Relaxed structures: Rb2Al2PbSn

Shear strain was applied to Rb2Al2PbSn between [110] and [001]. The strain is the decrease of the right angle between them, in hundredths of a radian. Only the atoms relaxed in the strained cells.

Rb2Al2PbSn (P4mm), relaxed in vdW-DF-C09 (SIESTA):
{"group": "P4mm", "cell": {"a": 4.687, "c": 8.732}, "sites": [["Al", "2c", 0, 0.5, 0.665], ["Pb", "1a", 0, 0, 0.4636], ["Rb", "1a", 0, 0, 0.0086], ["Rb", "1b", 0.5, 0.5, 0.3143], ["Sn", "1b", 0.5, 0.5, 0.8558]]}

Rb2Al2PbSn (P4mm), +2.25% shear strain between [110] and [001], relaxed in r2SCAN (VASP):
{"group": "Cm", "cell": {"a": 6.622, "b": 6.622, "c": 9.024, "beta": 91.29}, "sites": [["Al", "4b", 0.25, 0.2481, 0.335], ["Pb", "2a", 0.0026, 0, 0.5267], ["Rb", "2a", 0.0061, 0.5, 0.6821], ["Rb", "2a", 0.4938, 0.5, 0.9951], ["Sn", "2a", 0.4975, 0, 0.1537]]}

Rb2Al2PbSn (P4mm), +2.25% shear strain between [110] and [001], relaxed in PBEsol (VASP):
{"group": "Cm", "cell": {"a": 6.577, "b": 6.576, "c": 8.904, "beta": 91.29}, "sites": [["Al", "4b", 0.25, 0.248, 0.3347], ["Pb", "2a", 0.0025, 0, 0.5298], ["Rb", "2a", 0.0057, 0.5, 0.6821], ["Rb", "2a", 0.4941, 0.5, 0.9965], ["Sn", "2a", 0.4977, 0, 0.1499]]}

Rb2Al2PbSn (P4mm), +2.25% shear strain between [110] and [001], relaxed in vdW-DF-C09 (SIESTA):
{"group": "Cm", "cell": {"a": 6.629, "b": 6.628, "c": 8.732, "beta": 91.29}, "sites": [["Al", "4b", 0.25, 0.2482, 0.335], ["Pb", "2a", 0.0027, 0, 0.5364], ["Rb", "2a", 0.0059, 0.5, 0.6856], ["Rb", "2a", 0.4939, 0.5, 0.9915], ["Sn", "2a", 0.4974, 0, 0.1443]]}

Rb2Al2PbSn (P4mm), +4.5% shear strain between [110] and [001], relaxed in r2SCAN (VASP):
{"group": "Cm", "cell": {"a": 6.623, "b": 6.622, "c": 9.025, "beta": 92.58}, "sites": [["Al", "4b", 0.25, 0.246, 0.335], ["Pb", "2a", 0.0048, 0, 0.5268], ["Rb", "2a", 0.0119, 0.5, 0.6823], ["Rb", "2a", 0.4879, 0.5, 0.995], ["Sn", "2a", 0.4955, 0, 0.1536]]}

Rb2Al2PbSn (P4mm), +4.5% shear strain between [110] and [001], relaxed in PBEsol (VASP):
{"group": "Cm", "cell": {"a": 6.578, "b": 6.576, "c": 8.906, "beta": 92.58}, "sites": [["Al", "4b", 0.25, 0.2458, 0.3347], ["Pb", "2a", 0.0047, 0, 0.5299], ["Rb", "2a", 0.0112, 0.5, 0.6821], ["Rb", "2a", 0.4885, 0.5, 0.9964], ["Sn", "2a", 0.4957, 0, 0.1499]]}

Rb2Al2PbSn (P4mm), +4.5% shear strain between [110] and [001], relaxed in vdW-DF-C09 (SIESTA):
{"group": "Cm", "cell": {"a": 6.63, "b": 6.628, "c": 8.734, "beta": 92.58}, "sites": [["Al", "4b", 0.25, 0.2461, 0.335], ["Pb", "2a", 0.005, 0, 0.5366], ["Rb", "2a", 0.0114, 0.5, 0.6857], ["Rb", "2a", 0.4882, 0.5, 0.9913], ["Sn", "2a", 0.4953, 0, 0.1442]]}

Rb2Al2PbSn (P4mm), +6.75% shear strain between [110] and [001], relaxed in r2SCAN (VASP):
{"group": "Cm", "cell": {"a": 6.625, "b": 6.622, "c": 9.028, "beta": 93.87}, "sites": [["Al", "4b", 0.25, 0.2435, 0.335], ["Pb", "2a", 0.0064, 0, 0.527], ["Rb", "2a", 0.0173, 0.5, 0.6825], ["Rb", "2a", 0.4824, 0.5, 0.9948], ["Sn", "2a", 0.494, 0, 0.1534]]}

Rb2Al2PbSn (P4mm), +6.75% shear strain between [110] and [001], relaxed in PBEsol (VASP):
{"group": "Cm", "cell": {"a": 6.58, "b": 6.576, "c": 8.909, "beta": 93.87}, "sites": [["Al", "4b", 0.25, 0.2437, 0.3347], ["Pb", "2a", 0.0069, 0, 0.5301], ["Rb", "2a", 0.0166, 0.5, 0.6821], ["Rb", "2a", 0.4829, 0.5, 0.9964], ["Sn", "2a", 0.4936, 0, 0.1497]]}

Rb2Al2PbSn (P4mm), +6.75% shear strain between [110] and [001], relaxed in vdW-DF-C09 (SIESTA):
{"group": "Cm", "cell": {"a": 6.632, "b": 6.628, "c": 8.736, "beta": 93.87}, "sites": [["Al", "4b", 0.25, 0.2441, 0.335], ["Pb", "2a", 0.0074, 0, 0.5368], ["Rb", "2a", 0.0169, 0.5, 0.6857], ["Rb", "2a", 0.4826, 0.5, 0.9911], ["Sn", "2a", 0.493, 0, 0.144]]}
